Crystal record: ZrNi2SiGe (I4mm)

This crystal was modelled from ZrNi2Si2 (I4/mmm) by making a 1 + 1 superlattice of Si and Ge (001) planes.

We optimised the atoms and lattice with plane-wave r2SCAN in VASP, keeping the symmetry. We then ran the hybrid HSE06 (VASP) and RPA@r2SCAN (VASP) on the result. For comparison we relaxed it with the machine-learned potential SevenNet-l3i5.

Computing times, on virtual CPUs of a shared Intel Xeon server
Method | k-points | One run
r2SCAN (VASP) | 11×11×11 | not given
r2SCAN (GPAW) | 11×11×11 | 4 min on 8 CPUs
revTPSS (VASP) | 11×11×11 | not given
r2SCAN-L (VASP) | 11×11×11 | not given
HSE06 (VASP) | 10×10×10 | not given
RPA@r2SCAN (VASP) | n/a | not given
SevenNet-l3i5 | n/a | under 1 s on 1 CPU
PBEsol+DMFT (w2dynamics) | 14×14×14 | not given
One run is the wall time to compute the 5-atom cell from scratch, at fixed geometry with those k-points, plus any analysis of its bands, orbitals and charges, which differs between methods. HSE06 (VASP) takes its exact exchange from every second k-point along each axis. The RPA's time for a cell covers about twenty starts of its program, on the primitive cell and several k-meshes, which count as one run. DMFT's k-points and times are for primitive cells, which can have fewer atoms, and one run covers its bands and all the iterations of its loop.

The properties listed below are for a state with no moment on Ni. The RPA's numerical error is about 5 meV per atom in a crystal with a clear gap and 15 in one without, or at times three times that, so it doesn't resolve smaller differences. Its formation energies count from magnetic elements whose own energies can be 0.1 to 0.2 eV per atom off. HSE06 tends to make a metal's bands too wide and its moments too large, so a GGA is often nearer to measurement. The density of states is a broadened average over interpolated bands, and can be 20% or more from the value at the Fermi level itself.

The crystal is tetragonal (I4mm). Its primitive cell in fractional coordinates:
a, b, c = 3.79, 3.79, 5.589 Å; α, β, γ = 70.18°, 70.18°, 90°
Ge 0.6178 0.6178 0.7643
Si 0.3762 0.3762 0.2477
Ni 0.7553 0.2553 0.4895
Ni 0.2553 0.7553 0.4895
Zr 0.9955 0.9955 0.0091

Property | Method and value
Formation energy (eV/atom) | r2SCAN gives −0.724, RPA@r2SCAN gives −0.657, SevenNet-l3i5 gives −0.715
Volume per atom (Å³) | r2SCAN gives 14.09, SevenNet-l3i5 gives 14.43
Bulk modulus (GPa) | SevenNet-l3i5 gives 156
Density of states within 0.4 eV of E_F (states/eV per atom) | r2SCAN gives 0.59, HSE06 gives 0.39

It has no band gap in r2SCAN, and the states at the Fermi level are mainly Ni d and Zr d. It has none in HSE06 either. Dynamical mean-field theory (PBEsol+DMFT in w2dynamics; U = 8.5 eV and J = 0.93 eV on Ni d) describes the paramagnet at 600 K. Such results depend on U and J. The paramagnet is a Fermi liquid. It has a mass enhancement of 1.2 and no large unscreened d moment.

At 0 K, SevenNet-l3i5 finds no imaginary vibration in a supercell of 40 atoms.